Relaxed structures: Sc3Al2N5

One point defect at a time was put into Sc3Al2N5: N vacancy (site 1 of 3); Al-on-Sc antisite (site 1 of 2). The perfect cell has 30 atoms. Its lattice was held, and the atoms relaxed.

A neutral N vacancy (site 1 of 3) in Sc3Al2N5 (C2/m), 30-atom cell, relaxed in PBEsol (GPAW):
29
Lattice="5.0374 -4.5721 0.0255 5.0374 4.5721 0.0255 -3.6309 0 6.5491" pbc="T T T"
N 0.012 0 0.024
Sc 3.671 -3.046 0.676
Sc 3.67 0 0.685
Sc 3.671 3.046 0.676
N 2.205 -1.521 1.389
N 7.245 0 1.401
N 2.205 1.521 1.389
Al 0.891 0 1.902
Al 5.987 -1.528 2.059
Al 5.987 1.528 2.059
N 4.715 -3.055 2.675
N 4.694 0 2.666
N 4.715 3.055 2.675
Sc 3.257 -1.561 3.276
Sc -1.805 0 3.281
Sc 3.257 1.561 3.276
N 1.752 -3.041 3.936
N 1.752 3.041 3.936
Al 0.436 -1.578 4.606
Al 5.494 0 4.581
Al 0.436 1.578 4.606
N 4.225 -1.51 5.227
N -0.773 0 5.186
N 4.225 1.51 5.227
Sc 2.766 -3.041 5.909
Sc 2.766 3.041 5.909
Sc 2.777 0 5.982
N 1.393 -1.521 6.539
N 1.393 1.521 6.539

A neutral Al-on-Sc antisite (site 1 of 2) in Sc3Al2N5 (C2/m), 30-atom cell, relaxed in PBEsol (GPAW):
30
Lattice="5.0374 -4.5721 0.0255 5.0374 4.5721 0.0255 -3.6309 0 6.5491" pbc="T T T"
N 0.012 0 0.017
Sc 3.672 -3.043 0.663
Sc 3.693 0 0.674
Sc 3.672 3.043 0.663
N 7.22 0 1.335
N 2.225 -1.523 1.369
N 2.225 1.523 1.369
Al 5.968 -1.525 2.034
Al 0.924 0 1.982
Al 5.968 1.525 2.034
N 4.695 -3.049 2.665
N 4.685 0 2.661
N 4.695 3.049 2.665
Sc 3.219 -1.507 3.322
Sc 8.248 0 3.31
Sc 3.219 1.507 3.322
N 1.748 -3.048 3.937
N 1.748 3.048 3.937
N 1.776 0 4.013
Al 0.494 -1.501 4.562
Al 5.492 0 4.6
Al 0.494 1.501 4.562
N -0.818 0 5.196
N 4.192 -1.466 5.257
N 4.192 1.466 5.257
Sc 2.776 -3.029 5.912
Sc 2.776 3.029 5.912
Al 2.749 0 5.962
N 1.444 -1.482 6.542
N 1.444 1.482 6.542
